Relaxed structures: MgCdZn2O4

In MgCdZn2O4, one Zn atom in 8 was replaced by Al or Hg. All runs used one cell of 32 atoms, in which the atoms and the lattice relaxed.

Al substituting for Zn in MgCdZn2O4 (Pmm2), 1 in 8, relaxed in r2SCAN:
32
Lattice="6.5616 -0.0031 -4.6557 -6.5616 -0.0031 -4.6557 0 6.6569 -4.6513" pbc="T T T"
O 0 6.486 -13.127
O -1.663 4.829 -10.395
O 1.663 4.829 -10.395
Zn 0 1.697 -9.311
Zn -3.297 4.912 -9.294
Zn 0 4.895 -9.299
Zn 3.297 4.912 -9.294
O -3.317 6.653 -8.391
O 3.317 6.653 -8.391
O -3.276 3.34 -8.075
O 0 3.283 -8.092
O 3.276 3.34 -8.075
Mg -4.92 3.339 -6.993
Mg -1.63 3.326 -6.988
Mg 1.63 3.326 -6.988
Mg 4.92 3.339 -6.993
Cd -1.664 6.648 -6.957
Cd 1.664 6.648 -6.957
Cd -1.624 0.008 -6.92
Cd 1.624 0.008 -6.92
O -4.941 1.812 -5.772
O 4.941 1.812 -5.772
O -1.644 1.832 -5.733
O 1.644 1.832 -5.733
O -1.476 4.818 -5.666
O 1.476 4.818 -5.666
Zn 0 1.732 -4.658
Al 0 4.92 -4.656
Zn -3.305 1.751 -4.648
Zn 3.305 1.751 -4.648
O 0 0.001 -3.733
O 0 3.516 -3.516

Al substituting for Zn in MgCdZn2O4 (Pmm2), 1 in 8, relaxed in PBEsol:
32
Lattice="6.5617 -0.0023 -4.662 -6.5617 -0.0023 -4.662 0 6.6337 -4.6588" pbc="T T T"
O 0 6.479 -13.129
O -1.662 4.819 -10.406
O 1.662 4.819 -10.406
Zn 0 1.696 -9.323
Zn -3.296 4.897 -9.309
Zn 0 4.885 -9.314
Zn 3.296 4.897 -9.309
O -3.312 6.627 -8.388
O 3.312 6.627 -8.388
O -3.28 3.326 -8.096
O 0 3.279 -8.111
O 3.28 3.326 -8.096
Mg -4.921 3.324 -7.006
Mg -1.633 3.317 -7.006
Mg 1.633 3.317 -7.006
Mg 4.921 3.324 -7.006
Cd -1.659 6.628 -6.969
Cd 1.659 6.628 -6.969
Cd -1.627 0.006 -6.931
Cd 1.627 0.006 -6.931
O -4.939 1.799 -5.773
O 4.939 1.799 -5.773
O -1.643 1.819 -5.743
O 1.643 1.819 -5.743
O -1.484 4.812 -5.677
O 1.484 4.812 -5.677
Zn -3.301 1.738 -4.655
Zn 0 1.727 -4.671
Zn 3.301 1.738 -4.655
Al 0 4.912 -4.664
O 0 0.006 -3.732
O 0 3.498 -3.526

Hg substituting for Zn in MgCdZn2O4 (Pmm2), 1 in 8, relaxed in r2SCAN:
32
Lattice="6.6529 -0.0028 -4.6602 -6.6529 -0.0028 -4.6602 0 6.7456 -4.6562" pbc="T T T"
O -1.631 4.89 -10.431
O 1.631 4.89 -10.431
Zn 0 1.847 -9.318
Zn -3.265 4.963 -9.299
Zn 0 4.974 -9.316
Zn 3.265 4.963 -9.299
O -3.323 6.734 -8.411
O 0 6.717 -8.401
O 3.323 6.734 -8.411
O 0 0.222 -8.237
O -3.34 3.349 -8.114
O 3.34 3.349 -8.114
O 0 3.414 -8.079
Mg -4.968 3.343 -6.976
Mg 4.968 3.343 -6.976
Mg -1.681 3.353 -7.023
Mg 1.681 3.353 -7.023
Cd -1.726 -0.004 -6.912
Cd 1.726 -0.004 -6.912
O -1.868 4.924 -5.885
O 1.868 4.924 -5.885
O -1.669 1.849 -5.754
O 1.669 1.849 -5.754
O -4.979 1.829 -5.729
O 4.979 1.829 -5.729
Zn 0 1.71 -4.688
Zn -3.317 1.755 -4.651
Zn 3.317 1.755 -4.651
Hg 0 5 -4.611
O 0 3.147 -3.321
Cd -1.658 0.047 -2.315
Cd 1.658 0.047 -2.315

Hg substituting for Zn in MgCdZn2O4 (Pmm2), 1 in 8, relaxed in PBEsol:
32
Lattice="6.6521 -0.0022 -4.6642 -6.6521 -0.0022 -4.6642 0 6.7208 -4.661" pbc="T T T"
Cd -1.721 6.717 -11.587
Cd 1.721 6.717 -11.587
O -1.63 4.883 -10.435
O 1.63 4.883 -10.435
Zn 0 1.835 -9.331
Zn -3.262 4.952 -9.307
Zn 0 4.961 -9.324
Zn 3.262 4.952 -9.307
O -3.322 6.713 -8.407
O 0 6.691 -8.391
O 3.322 6.713 -8.407
O 0 0.214 -8.246
O -3.337 3.34 -8.129
O 3.337 3.34 -8.129
O 0 3.399 -8.095
Mg -4.967 3.336 -6.988
Mg -1.679 3.338 -7.033
Mg 1.679 3.338 -7.033
Mg 4.967 3.336 -6.988
O -1.869 4.91 -5.883
O 1.869 4.91 -5.883
O -1.667 1.833 -5.755
O 1.667 1.833 -5.755
O -4.978 1.82 -5.731
O 4.978 1.82 -5.731
Zn -3.315 1.747 -4.657
Zn 0 1.697 -4.69
Zn 3.315 1.747 -4.657
Hg 0 4.977 -4.629
O 0 3.138 -3.332
Cd -1.659 0.047 -2.313
Cd 1.659 0.047 -2.313
